Relaxed structures: InGaP2

A uniaxial stress strained InGaP2 along [100]. Positive strain is tensile. Indices refer to the conventional cell of the ordered crystal (Pmn21). On the cubic axes of the simpler crystal in which Ga and In aren't told apart, [100] is of the type <110>. The atoms and the rest of the lattice relaxed, so that the only stress is the imposed one.

InGaP2 (Pmn21), -2% uniaxial strain along [100], relaxed in PBEsol (VASP):
{"group": "Pmn2_1", "cell": {"a": 3.909, "b": 8.023, "c": 5.703}, "sites": [["Ga", "2a", 0, 0.8835, 0.9967], ["In", "2a", 0, 0.3658, 0.9977], ["P", "2a", 0, 0.1109, 0.7328], ["P", "2a", 0, 0.6378, 0.7729]]}

InGaP2 (Pmn21), -1% uniaxial strain along [100], relaxed in PBEsol (VASP):
{"group": "Pmn2_1", "cell": {"a": 3.949, "b": 8.021, "c": 5.676}, "sites": [["Ga", "2a", 0, 0.8836, 0.9972], ["In", "2a", 0, 0.3658, 0.9988], ["P", "2a", 0, 0.111, 0.732], ["P", "2a", 0, 0.6378, 0.7721]]}

InGaP2 (Pmn21), +1% uniaxial strain along [100], relaxed in PBEsol (VASP):
{"group": "Pmn2_1", "cell": {"a": 4.029, "b": 8.019, "c": 5.622}, "sites": [["Ga", "2a", 0, 0.8837, 0.9981], ["In", "2a", 0, 0.3658, 0.001], ["P", "2a", 0, 0.1112, 0.7304], ["P", "2a", 0, 0.6376, 0.7705]]}

InGaP2 (Pmn21), +2% uniaxial strain along [100], relaxed in PBEsol (VASP):
{"group": "Pmn2_1", "cell": {"a": 4.069, "b": 8.018, "c": 5.594}, "sites": [["Ga", "2a", 0, 0.8837, 0.9985], ["In", "2a", 0, 0.3657, 0.0021], ["P", "2a", 0, 0.1113, 0.7296], ["P", "2a", 0, 0.6375, 0.7698]]}

InGaP2 (Pmn21), +2% uniaxial strain along [100], other dimensions held, relaxed in PBEsol (VASP):
{"group": "Pmn2_1", "cell": {"a": 4.069, "b": 8.02, "c": 5.65}, "sites": [["Ga", "2a", 0, 0.8837, 0.9983], ["In", "2a", 0, 0.3658, 0.0022], ["P", "2a", 0, 0.1114, 0.73], ["P", "2a", 0, 0.6375, 0.7696]]}
